Relaxed structures: B2CTe

In a sheet of B2CTe, a fraction x of the Te atoms was replaced by Se. Every composition used one cell of 16 atoms with 4 of these sites, and the atoms and the in-plane lattice relaxed.

A sheet of B2CTe, relaxed in PBEsol (GPAW) (doubtful: the k-mesh, or the interpolation on it, may be too coarse):
16
Lattice="6.0567 0 0 -3.0284 5.2453 0 0 0 16.1215" pbc="T T F"
B 1.514 0.874 6.53
B 4.543 0.874 6.53
B 0 3.497 6.53
B 3.028 3.497 6.53
C 0 1.748 6.65
C 3.028 1.748 6.65
C -1.514 4.371 6.65
C 1.514 4.371 6.65
B 0 1.748 8.234
B 3.028 1.748 8.234
B -1.514 4.371 8.234
B 1.514 4.371 8.234
Te 1.514 0.874 9.638
Te 4.543 0.874 9.638
Te 0 3.497 9.638
Te 3.028 3.497 9.638

A sheet of B8C4Te3Se, relaxed in PBEsol (GPAW):
16
Lattice="6.0343 0 0 -3.0172 5.2259 0 0 0 16.0901" pbc="T T F"
B 1.509 0.871 6.509
B 4.526 0.874 6.523
B -0.003 3.482 6.523
B 3.02 3.482 6.523
C 1.509 4.355 6.619
C -0.002 1.743 6.658
C 3.019 1.743 6.658
C -1.509 4.352 6.658
B 1.509 4.355 8.21
B 0.016 1.733 8.261
B 3.001 1.733 8.261
B -1.509 4.374 8.261
Se 1.509 0.871 9.259
Te 4.526 0.86 9.626
Te 0.01 3.489 9.626
Te 3.008 3.489 9.626

A sheet of B4C2TeSe, relaxed in PBEsol (GPAW):
16
Lattice="5.9202 0.0145 0 -2.9475 5.1052 0 0 0 16.064" pbc="T T F"
B 1.474 0.851 6.501
B 4.449 0.867 6.522
B 0.001 3.404 6.501
B 2.976 3.42 6.522
C 2.965 1.712 6.623
C 1.491 4.264 6.623
C 0.001 1.702 6.65
C -1.473 4.255 6.65
B 2.967 1.713 8.211
B 1.493 4.265 8.211
B -0.009 1.697 8.257
B -1.482 4.249 8.257
Se 1.5 0.866 9.253
Se 0.026 3.418 9.253
Te 4.439 0.861 9.797
Te 2.965 3.414 9.797

A sheet of B8C4TeSe3, relaxed in PBEsol (GPAW):
16
Lattice="5.8806 0 0 -2.9403 5.0927 0 0 0 16.0378" pbc="T T F"
B 1.47 0.841 6.509
B 4.41 0.849 6.529
B -0.007 3.399 6.509
B 2.947 3.399 6.509
C -0.002 1.696 6.644
C 2.942 1.696 6.644
C 1.47 4.246 6.644
C -1.47 4.244 6.652
B -0.018 1.687 8.254
B 2.959 1.687 8.254
B -1.47 4.244 8.269
B 1.47 4.265 8.254
Se 1.47 0.865 9.285
Se 0.014 3.387 9.285
Se 2.926 3.387 9.285
Te 4.41 0.849 9.934

A sheet of B2CSe, relaxed in PBEsol (GPAW):
16
Lattice="5.8873 0 0 -2.9437 5.0986 0 0 0 16.0117" pbc="T T F"
B 1.472 0.85 6.523
B 4.415 0.85 6.523
B 0 3.399 6.523
B 2.944 3.399 6.523
C 0 1.7 6.664
C 2.944 1.7 6.664
C -1.472 4.249 6.664
C 1.472 4.249 6.664
B 0 1.7 8.288
B 2.944 1.7 8.288
B -1.472 4.249 8.288
B 1.472 4.249 8.288
Se 1.472 0.85 9.349
Se 4.415 0.85 9.349
Se 0 3.399 9.349
Se 2.944 3.399 9.349
